Relaxed structures: CuCrS2

Biaxial strain was applied to CuCrS2 in the (0001) plane. Positive strain is tensile. The atoms and the rest of the lattice relaxed, so that the only stress is the imposed one.

CuCrS2 (R3m), -2% biaxial strain in the (0001) plane, spin-polarized, relaxed in PBEsol (VASP):
{"group": "R3m", "cell": {"a": 3.393, "c": 18.389}, "sites": [["Cr", "3a", 0, 0, 0.0002], ["Cu", "3a", 0, 0, 0.8534], ["S", "3a", 0, 0, 0.2551], ["S", "3a", 0, 0, 0.735]]}

CuCrS2 (R3m), -1% biaxial strain in the (0001) plane, spin-polarized, relaxed in PBEsol (VASP):
{"group": "R3m", "cell": {"a": 3.428, "c": 18.255}, "sites": [["Cr", "3a", 0, 0, 0.9997], ["Cu", "3a", 0, 0, 0.1461], ["S", "3a", 0, 0, 0.2654], ["S", "3a", 0, 0, 0.745]]}

CuCrS2 (R3m), +1% biaxial strain in the (0001) plane, spin-polarized, relaxed in PBEsol (VASP):
{"group": "R3m", "cell": {"a": 3.497, "c": 17.999}, "sites": [["Cr", "3a", 0, 0, 0.9995], ["Cu", "3a", 0, 0, 0.1452], ["S", "3a", 0, 0, 0.2663], ["S", "3a", 0, 0, 0.7453]]}

CuCrS2 (R3m), +2% biaxial strain in the (0001) plane, spin-polarized, relaxed in PBEsol (VASP):
{"group": "R3m", "cell": {"a": 3.532, "c": 17.879}, "sites": [["Cr", "3a", 0, 0, 0.0006], ["Cu", "3a", 0, 0, 0.8553], ["S", "3a", 0, 0, 0.2545], ["S", "3a", 0, 0, 0.7333]]}

CuCrS2 (R3m), +2% biaxial strain in the (0001) plane, other dimensions held, spin-polarized, relaxed in PBEsol (VASP):
{"group": "R3m", "cell": {"a": 3.532, "c": 18.124}, "sites": [["Cr", "3a", 0, 0, 0.0005], ["Cu", "3a", 0, 0, 0.8549], ["S", "3a", 0, 0, 0.2549], ["S", "3a", 0, 0, 0.7335]]}
